Crystal record: Zr2TiCrN4 (Imma)

Zr2TiCrN4 was built from Hf2TiCrN4 (Cmmm; itself made from TiN by substitution) by rearranging the Ti and Hf atoms into a pattern of space group Imma, then replacing Hf by Zr.

We optimised the atoms and lattice with plane-wave r2SCAN in VASP, keeping the symmetry. For comparison we relaxed it with PBEsol (VASP) and the machine-learned potential SevenNet-l3i5.

Computing times, on virtual CPUs of a shared Intel Xeon server
Method | k-points | One run
r2SCAN (VASP) | 7×7×7 | not given
PBEsol (VASP) | 7×7×7 | not given
SevenNet-l3i5 | n/a | 1.1 s on 1 CPU
PBEsol+DMFT (w2dynamics) | 8×8×8 | 16 min on 8 CPUs
One run is the wall time to compute the 16-atom cell from scratch, at fixed geometry with those k-points, plus any analysis of its bands, orbitals and charges, which differs between methods. DMFT's k-points and times are for primitive cells, which can have fewer atoms, and one run covers its bands and all the iterations of its loop.

r2SCAN tends to overstate a metal's moments. The density of states is a broadened average over interpolated bands, and can be 20% or more from the value at the Fermi level itself. Bulk Zr2TiCrN4 was computed with parallel spins. At its relaxed geometry under PBEsol, one antiparallel start ends within 15 meV per magnetic atom, so the true order is left open. That test may not hold for r2SCAN, which finds much larger moments.

Orthorhombic, Imma (No. 74), with a = 6.200 Å, b = 6.244 Å, c = 8.818 Å
N 8i (0.266, 1/4, 0.006), 8h (0, 0.012, 0.258)
Zr 4a (0, 0, 0), 4d (1/4, 1/4, 3/4)
Cr 4b (0, 0, 1/2)
Ti 4c (1/4, 1/4, 1/4)

Formation energy (eV/atom): r2SCAN gives −1.607, PBEsol gives −1.541, SevenNet-l3i5 gives −1.266
Spin moment per atom (μB): r2SCAN gives 0.28, PBEsol gives 0.17
Volume per atom (Å³): r2SCAN gives 10.67, PBEsol gives 10.30, SevenNet-l3i5 gives 10.77
Bulk modulus (GPa): SevenNet-l3i5 gives 220
Density of states within 0.4 eV of E_F (states/eV per atom): r2SCAN gives 0.39, PBEsol gives 0.44

It has no band gap in r2SCAN, and the states at the Fermi level are mainly Zr d, Ti d and Cr d. Dynamical mean-field theory (PBEsol+DMFT in w2dynamics; U = 5.7 eV and J = 0.7 eV on Cr d; U = 4.6 eV and J = 0.57 eV on Ti d; a static U of 6 eV on N p) describes the paramagnet at 600 K. Such results depend on U and J, and some true Mott insulators stay metals. The paramagnet is a bad metal, in which d electrons of Cr scatter too strongly to form quasiparticles, so it has no mass enhancement. It has unscreened d moments of up to 2.0 μB.

At 0 K, SevenNet-l3i5 finds it unstable, with imaginary vibration at the zone centre (down to 65i cm⁻¹).